Zn2PSb2As (Cc)

Zn2PSb2As was modelled from Zn2PN3 (Cmc21) by replacing N by Sb, then replacing 33.3% of the Sb by As in an ordered pattern.

VASP relaxed the cell in r2SCAN, with PBE PAW potentials (P, Zn, As, Sb), a 450 eV cutoff, Gaussian smearing of 0.1 eV. That geometry also served for SG4 (VASP). A copy was also relaxed with PBEsol (VASP) and the machine-learned potential PET-OMAD-S.

Computing times, on virtual CPUs of a shared AMD EPYC server
Method | k-points | One run
r2SCAN (VASP) | 5×5×5 | not given
r2SCAN (GPAW) | 5×5×5 | 15 min on 8 CPUs
PBEsol (VASP) | 5×5×5 | not given
SG4 (VASP) | 5×5×5 | not given
HSE06 (VASP) | 6×6×6 | not given
PET-OMAD-S | n/a | under 1 s on 1 CPU
One run is the wall time to compute the 12-atom cell from scratch, at fixed geometry with those k-points, plus any analysis of its bands, orbitals and charges, which differs between methods. HSE06 (VASP) takes its exact exchange from every second k-point along each axis.

The formation energy's elemental references include orthorhombic P. SG4 is a GGA for solids, built on the semiclassical atom's expansion to fourth order. The density of states is a broadened average over interpolated bands, and can be 20% or more from the value at the Fermi level itself.

The crystal is monoclinic (Cc). Its primitive cell in extended XYZ format, in Å:
12
Lattice="6.1966 -3.5767 -0.0299 6.1966 3.5767 -0.0299 -0.0329 0 6.857" pbc="T T T"
Sb 6.126 -1.243 5.915
Sb 6.143 1.243 2.486
Sb 8.234 -2.287 2.537
Sb 8.218 2.287 5.966
As 4.171 2.355 6.032
As 4.187 -2.355 2.604
P 6.062 -1.198 3.285
P 6.046 1.198 6.714
Zn 2.16 1.21 6.801
Zn 10.29 -1.018 3.564
Zn 10.306 1.018 0.136
Zn 2.177 -1.21 3.373

At 0 K, PET-OMAD-S finds no imaginary vibration in a supercell of 24 atoms.

Method | Formation energy (eV/atom) | Volume per atom (Å³) | Bulk modulus (GPa) | Density of states within 0.4 eV of E_F (states/eV per atom)
r2SCAN | −0.038 | 25.33 | n/a | 0.12
PBEsol | 0.057 | 24.95 | n/a | 0.19
PET-OMAD-S | 0.029 | 24.90 | 57 | n/a
SG4 | n/a | n/a | n/a | 0.19

It has no band gap in r2SCAN.